CaPd4P2 (P42/mnm)

The starting structure is a calculated one from the Alexandria database (agm005960516).

r2SCAN: meta-GGA DFT (our DFT code), gave the structure
HSE06: hybrid DFT (our DFT code), at the r2SCAN geometry
PBEsol: plane-wave DFT (our DFT code), relaxed for itself
MACE-MPA-0: machine-learned potential, relaxed for itself

Computing times, on virtual CPUs of a shared AMD EPYC server
Method | k-points | One run
r2SCAN (our DFT code) | 4×4×9 | 78 s on 1 CPU
r2SCAN (VASP) | 4×4×9 | not given
PBEsol (our DFT code) | 4×4×9 | 54 s on 1 CPU
r2SCAN+D3(BJ) (our DFT code) | 4×4×9 | 41 s on 1 CPU
r2SCAN-L (VASP) | 4×4×9 | not given
HSE06 (our DFT code) | 4×4×9 | 46 s on 8 CPUs
HISS (our DFT code) | 4×4×9 | 48 s on 8 CPUs
MACE-MPA-0 | n/a | under 1 s on 1 CPU
One run is the wall time to compute the 14-atom cell from scratch, at fixed geometry with those k-points, plus any analysis of its bands, orbitals and charges, which differs between methods.

The formation energy's elemental references include orthorhombic P. HSE06 tends to make a metal's bands too wide and its moments too large, so a GGA is often nearer to measurement. The density of states is a broadened average over interpolated bands, and can be 20% or more from the value at the Fermi level itself.

The crystal is tetragonal (P42/mnm). Its primitive cell in POSCAR format:
CaPd4P2
1.0
7.7928 0 0
0 7.7928 0
0 0 3.7012
P Ca Pd
4 2 8
Direct
0.272 0.272 0
0.728 0.728 0
0.228 0.772 0.5
0.772 0.228 0.5
0 0 0
0.5 0.5 0.5
0.1779 0.5747 0
0.8221 0.4253 0
0.9253 0.6779 0.5
0.0747 0.3221 0.5
0.6779 0.9253 0.5
0.3221 0.0747 0.5
0.4253 0.8221 0
0.5747 0.1779 0

At 0 K, PBEsol finds no imaginary vibration at the zone centre.

Formation energy (eV/atom): r2SCAN gives −0.791, PBEsol gives −0.800, MACE-MPA-0 gives −0.744
Volume per atom (Å³): r2SCAN gives 16.05, PBEsol gives 15.66, MACE-MPA-0 gives 16.19
Bulk modulus (GPa): PBEsol gives 153, MACE-MPA-0 gives 117
Density of states within 0.4 eV of E_F (states/eV per atom): r2SCAN gives 0.50, HSE06 gives 0.41, PBEsol gives 0.50
Shear modulus (GPa): PBEsol gives 44, MACE-MPA-0 gives 34
Debye temperature from elasticity (K): PBEsol gives 314, MACE-MPA-0 gives 278
Highest phonon at Γ (cm⁻¹): PBEsol gives 326, MACE-MPA-0 gives 290

It has no band gap in r2SCAN. It has none in HSE06 or HISS either.